Crystal record: V3Nb3Ge2Si (P-62m)

V3Nb3Ge2Si was modelled from Ti3Nb3Ge2Si (P-62m) by replacing Ti by V.

Method
VASP relaxed the cell in r2SCAN, with PBE PAW potentials (Si, V_sv, Ge_d, Nb_sv), a 500 eV cutoff, Gaussian smearing of 0.1 eV. A copy was also relaxed with PBEsol (GPAW), the machine-learned potential SevenNet-0 and LDA (VASP).

Computing times, on virtual CPUs of a shared AMD EPYC server
Method | k-points | One run
r2SCAN (VASP) | 6×6×9 | not given
PBEsol (GPAW) | 6×6×9 | 2.3 min on 6 CPUs
LDA (VASP) | 6×6×9 | not given
SevenNet-0 | n/a | under 1 s on 1 CPU
One run is the wall time to compute the 9-atom cell from scratch, at fixed geometry with those k-points, plus any analysis of its bands, orbitals and charges, which differs between methods.

r2SCAN tends to overstate a metal's moments. Optical values are for the mean permittivity over polarisations, from direct transitions, broadened by 0.1 eV or more, and lack excitons, local fields and phonons. They have a k-mesh of their own (8×8×12), which can leave them a few per cent off. Free electrons have Gaussian fillings of 0.2 eV here, and an assumed damping of 0.1 eV. In tests on known metals, the reflectance of orange or red light was typically 5 points off, but up to 30 in coloured ones such as copper and gold. In tests on known crystals, the index and extinction at 193 nm were typically 0.1 off, and at times 0.6. The spins were started parallel, and another order may lie lower.

Structure
{"space_group": "P-62m (No. 189)", "abc_angstrom": [6.782, 6.782, 3.456], "angles": [90, 90, 120], "sites": [["Si", "1b", 0, 0, 0.5], ["V", "3f", 0, 0.7486, 0], ["Ge", "2c", 0.3333, 0.6667, 0], ["Nb", "3g", 0, 0.4037, 0.5]]}

Stability
At 0 K, SevenNet-0 finds no imaginary vibration in a supercell of 18 atoms.

Properties
Property | Method and value
Formation energy (eV/atom) | r2SCAN gives −0.573, PBEsol gives −0.522, SevenNet-0 gives −0.469
Spin moment per atom (μB) | r2SCAN gives 0.42, PBEsol gives 0.29, LDA gives 0.07
Volume per atom (Å³) | r2SCAN gives 15.30, PBEsol gives 14.91, SevenNet-0 gives 15.24
Reflectance at 589 nm (%) | r2SCAN gives 59.1, PBEsol gives 54.4
Refractive index at 589 nm | r2SCAN gives 4.29, PBEsol gives 3.44
Extinction coefficient at 193 nm | r2SCAN gives 2.26, PBEsol gives 2.21
Bulk modulus (GPa) | SevenNet-0 gives 165

It has no band gap in r2SCAN, and the states at the Fermi level are mainly V d and Nb d.